Relaxed structures: Sr2Ag3ZnAl4

The amount of Pb in Sr2Ag3ZnAl4 was varied, by putting it in place of one Al atom (site 1 of 3) in cells of 40, 20 and 10 atoms. In each cell the atoms and the lattice relaxed.

Sr2Ag3ZnAl4 (P-4m2), relaxed in LDA (VASP):
{"group": "P-4m2", "cell": {"a": 4.382, "c": 10.664}, "sites": [["Ag", "1a", 0, 0, 0], ["Ag", "2g", 0, 0.5, 0.3678], ["Al", "1c", 0.5, 0.5, 0.5], ["Al", "1d", 0, 0, 0.5], ["Al", "2g", 0, 0.5, 0.1269], ["Sr", "2g", 0, 0.5, 0.7534], ["Zn", "1b", 0.5, 0.5, 0]]}

Sr2Ag3ZnAl4 (P-4m2), relaxed in r2SCAN (our DFT code):
{"group": "P-4m2", "cell": {"a": 4.464, "c": 10.889}, "sites": [["Ag", "1a", 0, 0, 0], ["Ag", "2g", 0, 0.5, 0.3677], ["Al", "1c", 0.5, 0.5, 0.5], ["Al", "1d", 0, 0, 0.5], ["Al", "2g", 0, 0.5, 0.1253], ["Sr", "2g", 0, 0.5, 0.7535], ["Zn", "1b", 0.5, 0.5, 0]]}

Sr2Ag3ZnAl4 (P-4m2), relaxed in HSE06 (our DFT code):
{"group": "P-4m2", "cell": {"a": 4.484, "c": 10.965}, "sites": [["Ag", "1a", 0, 0, 0], ["Ag", "2g", 0, 0.5, 0.3678], ["Al", "1c", 0.5, 0.5, 0.5], ["Al", "1d", 0, 0, 0.5], ["Al", "2g", 0, 0.5, 0.1261], ["Sr", "2g", 0, 0.5, 0.753], ["Zn", "1b", 0.5, 0.5, 0]]}

Sr2Ag3ZnAl4 (P-4m2), relaxed in optB88-vdW (CP2K):
{"group": "P-4m2", "cell": {"a": 4.5, "c": 10.959}, "sites": [["Ag", "1a", 0, 0, 0], ["Ag", "2g", 0, 0.5, 0.3673], ["Al", "1c", 0.5, 0.5, 0.5], ["Al", "1d", 0, 0, 0.5], ["Al", "2g", 0, 0.5, 0.1263], ["Sr", "2g", 0, 0.5, 0.7539], ["Zn", "1b", 0.5, 0.5, 0]]}

Pb substituting for Al (site 1 of 3) in Sr2Ag3ZnAl4 (P-4m2), 6.25% Pb, relaxed in PBEsol (our DFT code):
{"group": "F222", "cell": {"a": 12.557, "b": 12.558, "c": 21.771}, "sites": [["Ag", "8e", 0.2491, 0, 0], ["Ag", "8f", 0, 0.2491, 0], ["Ag", "16k", 0.1166, 0.1166, 0.6805], ["Ag", "16k", 0.1252, 0.1252, 0.1822], ["Al", "4c", 0.25, 0.25, 0.25], ["Al", "8g", 0, 0, 0.2477], ["Al", "8i", 0.25, 0.0053, 0.25], ["Al", "8j", 0.0053, 0.25, 0.25], ["Al", "16k", 0.1246, 0.1246, 0.5618], ["Al", "16k", 0.1248, 0.1248, 0.0628], ["Pb", "4d", 0.25, 0.25, 0.75], ["Sr", "16k", 0.1254, 0.1254, 0.8773], ["Sr", "16k", 0.126, 0.126, 0.3781], ["Zn", "4a", 0, 0, 0], ["Zn", "4b", 0, 0, 0.5], ["Zn", "8h", 0.25, 0.25, 0.5004]]}

Pb substituting for Al (site 1 of 3) in Sr2Ag3ZnAl4 (P-4m2), 6.25% Pb, relaxed in r2SCAN (our DFT code):
{"group": "I-4m2", "cell": {"a": 8.972, "c": 21.895}, "sites": [["Ag", "8g", 0.249, 0.249, 0], ["Ag", "8i", 0, 0.2332, 0.6806], ["Ag", "8i", 0, 0.2502, 0.1823], ["Al", "2c", 0, 0.5, 0.25], ["Al", "4e", 0, 0, 0.248], ["Al", "8h", 0.2437, 0.2563, 0.25], ["Al", "8i", 0, 0.2491, 0.5609], ["Al", "8i", 0, 0.2497, 0.062], ["Pb", "2d", 0, 0.5, 0.75], ["Sr", "8i", 0, 0.2508, 0.8772], ["Sr", "8i", 0, 0.2518, 0.3782], ["Zn", "2a", 0, 0, 0], ["Zn", "2b", 0, 0, 0.5], ["Zn", "4f", 0, 0.5, 0.5004]]}

Pb substituting for Al (site 1 of 3) in Sr2Ag3ZnAl4 (P-4m2), 6.25% Pb, relaxed in HSE06 (our DFT code):
{"group": "F222", "cell": {"a": 12.747, "b": 12.75, "c": 22.051}, "sites": [["Ag", "8i", 0.25, 0.0013, 0.75], ["Ag", "8j", 0.0013, 0.25, 0.75], ["Ag", "16k", 0.125, 0.125, 0.5676], ["Ag", "16k", 0.1333, 0.1333, 0.0696], ["Al", "4b", 0, 0, 0.5], ["Al", "8e", 0.2442, 0, 0.5], ["Al", "8f", 0, 0.2442, 0.5], ["Al", "8h", 0.25, 0.25, 0.5019], ["Al", "16k", 0.1251, 0.1251, 0.6875], ["Al", "16k", 0.1255, 0.1255, 0.1889], ["Pb", "4a", 0, 0, 0], ["Sr", "16k", 0.1239, 0.1239, 0.372], ["Sr", "16k", 0.1245, 0.1245, 0.8731], ["Zn", "4c", 0.25, 0.25, 0.25], ["Zn", "4d", 0.25, 0.25, 0.75], ["Zn", "8g", 0, 0, 0.2497]]}

Pb substituting for Al (site 1 of 3) in Sr2Ag3ZnAl4 (P-4m2), 12.5% Pb, relaxed in PBEsol (our DFT code):
{"group": "I-42m", "cell": {"a": 6.275, "c": 22.099}, "sites": [["Ag", "4d", 0, 0.5, 0.25], ["Ag", "8i", 0.2339, 0.2339, 0.4288], ["Al", "2b", 0, 0, 0.5], ["Al", "4c", 0, 0.5, 0], ["Al", "8i", 0.2474, 0.2474, 0.3116], ["Pb", "2a", 0, 0, 0], ["Sr", "8i", 0.2474, 0.2474, 0.1284], ["Zn", "4e", 0, 0, 0.2482]]}

Pb substituting for Al (site 1 of 3) in Sr2Ag3ZnAl4 (P-4m2), 12.5% Pb, relaxed in r2SCAN (our DFT code):
{"group": "I-42m", "cell": {"a": 6.345, "c": 22.212}, "sites": [["Ag", "4d", 0, 0.5, 0.25], ["Ag", "8i", 0.2337, 0.2337, 0.4287], ["Al", "2b", 0, 0, 0.5], ["Al", "4c", 0, 0.5, 0], ["Al", "8i", 0.2475, 0.2475, 0.3105], ["Pb", "2a", 0, 0, 0], ["Sr", "8i", 0.2476, 0.2476, 0.1285], ["Zn", "4e", 0, 0, 0.2482]]}

Pb substituting for Al (site 1 of 3) in Sr2Ag3ZnAl4 (P-4m2), 12.5% Pb, relaxed in HSE06 (our DFT code):
{"group": "I-42m", "cell": {"a": 6.369, "c": 22.397}, "sites": [["Ag", "4d", 0, 0.5, 0.25], ["Ag", "8i", 0.2342, 0.2342, 0.4287], ["Al", "2b", 0, 0, 0.5], ["Al", "4c", 0, 0.5, 0], ["Al", "8i", 0.2474, 0.2474, 0.311], ["Pb", "2a", 0, 0, 0], ["Sr", "8i", 0.2473, 0.2473, 0.1283], ["Zn", "4e", 0, 0, 0.2482]]}

Pb substituting for Al (site 1 of 3) in Sr2Ag3ZnAl4 (P-4m2), 25% Pb, relaxed in PBEsol (our DFT code):
10
Lattice="0 -4.5053 0 4.5053 0 0 0 0 11.0622" pbc="T T T"
Zn 2.253 -2.253 0
Ag 0 0 0
Al 2.253 0 1.286
Sr 0 -2.253 2.635
Ag 2.253 0 3.837
Pb 2.253 -2.253 5.531
Al 0 0 5.531
Ag 0 -2.253 7.225
Sr 2.253 0 8.427
Al 0 -2.253 9.776

Pb substituting for Al (site 1 of 3) in Sr2Ag3ZnAl4 (P-4m2), 25% Pb, relaxed in LDA (VASP):
10
Lattice="0 -4.4599 0 4.4599 0 0 0 0 10.9168" pbc="T T T"
Zn 2.23 -2.23 0
Ag 0 0 0
Al 2.23 0 1.269
Sr 0 -2.23 2.606
Ag 2.23 0 3.791
Pb 2.23 -2.23 5.458
Al 0 0 5.458
Ag 0 -2.23 7.126
Sr 2.23 0 8.311
Al 0 -2.23 9.647

Pb substituting for Al (site 1 of 3) in Sr2Ag3ZnAl4 (P-4m2), 25% Pb, relaxed in r2SCAN (our DFT code):
10
Lattice="0 -4.5474 0 4.5474 0 0 0 0 11.1549" pbc="T T T"
Zn 2.274 -2.274 0
Ag 0 0 0
Al 2.274 0 1.28
Sr 0 -2.274 2.66
Ag 2.274 0 3.86
Pb 2.274 -2.274 5.577
Al 0 0 5.577
Ag 0 -2.274 7.295
Sr 2.274 0 8.495
Al 0 -2.274 9.874

Pb substituting for Al (site 1 of 3) in Sr2Ag3ZnAl4 (P-4m2), 25% Pb, relaxed in HSE06 (our DFT code):
10
Lattice="0 -4.5648 0 4.5648 0 0 0 0 11.247" pbc="T T T"
Zn 2.282 -2.282 0
Ag 0 0 0
Al 2.282 0 1.299
Sr 0 -2.282 2.687
Ag 2.282 0 3.894
Pb 2.282 -2.282 5.624
Al 0 0 5.624
Ag 0 -2.282 7.353
Sr 2.282 0 8.56
Al 0 -2.282 9.948

Pb substituting for Al (site 1 of 3) in Sr2Ag3ZnAl4 (P-4m2), 25% Pb, relaxed in optB88-vdW (CP2K):
10
Lattice="0 -4.594 0 4.594 0 0 0 0 11.3072" pbc="T T T"
Zn 2.297 -2.297 0
Ag 0 0 0
Al 2.297 0 1.297
Sr 0 -2.297 2.667
Ag 2.297 0 3.872
Pb 2.297 -2.297 5.654
Al 0 0 5.654
Ag 0 -2.297 7.435
Sr 2.297 0 8.64
Al 0 -2.297 10.01
